Monoclinic Ba4PdRh7Cd4 from first principles

Ba4PdRh7Cd4 was built from BaPd2Ga (Pmmn) by replacing Ga by Cd, then replacing 87.5% of the Pd by Rh in an ordered pattern.

The geometry is from r2SCAN (our DFT code, 500 eV cutoff) under symmetry constraints. Single-point runs followed with the hybrid HSE06 (our DFT code). Values from PBEsol (our DFT code) follow a separate relaxation.

Computing times, on virtual CPUs of a shared AMD EPYC server
Method | k-points | One run
r2SCAN (our DFT code) | 5×5×5 | 3.8 min on 2 CPUs
r2SCAN (VASP) | 5×5×5 | not given
PBEsol (our DFT code) | 5×5×5 | 2.8 min on 2 CPUs
r2SCAN+D3(BJ) (our DFT code) | 5×5×5 | 3.9 min on 2 CPUs
HSE06 (our DFT code) | 5×5×5 | 2.3 min on 16 CPUs
One run is the wall time to compute the 16-atom cell from scratch, at fixed geometry with those k-points, plus any analysis of its bands, orbitals and charges, which differs between methods.

HSE06 tends to make a metal's bands too wide and its moments too large, so a GGA is often nearer to measurement. The density of states is a broadened average over interpolated bands, and can be 20% or more from the value at the Fermi level itself.

The crystal is monoclinic (Cm). Its primitive cell in extended XYZ format, in Å:
16
Lattice="-4.6327 -0.0009 -5.8693 4.6327 -0.0009 -5.8693 4.6327 -7.5392 -0.0026" pbc="T T T"
Cd -2.326 -0.01 -3.693
Cd 2.326 -0.01 -3.693
Cd 4.633 -3.791 -7.917
Cd 0 -3.751 -8.084
Rh 2.325 -5.111 -2.557
Rh 2.308 -5.112 -8.427
Rh 4.633 -6.134 -9.208
Rh 4.633 -6.215 -3.309
Rh 2.262 -2.453 -2.52
Rh 2.371 -2.454 -8.389
Rh 0 -1.373 -3.313
Pd 0 -1.38 -9.318
Ba 2.237 -3.764 -5.193
Ba 2.396 -3.765 -11.062
Ba 4.633 -7.492 -6.56
Ba 4.633 -7.514 -0.686

Property | Method and value
Formation energy (eV/atom) | r2SCAN gives −0.223, PBEsol gives −0.122
Volume per atom (Å³) | r2SCAN gives 25.62, PBEsol gives 24.78
Density of states within 0.4 eV of E_F (states/eV per atom) | r2SCAN gives 0.78, HSE06 gives 0.46, PBEsol gives 0.86

It has no band gap in r2SCAN, and the states at the Fermi level are mainly Rh d. It has none in HSE06 either.

At 0 K, PBEsol finds no imaginary vibration at the zone centre. Its r2SCAN energy of mixing from BaPd2Cd and BaRh2Cd in the Pmmn structure is +7 meV/atom.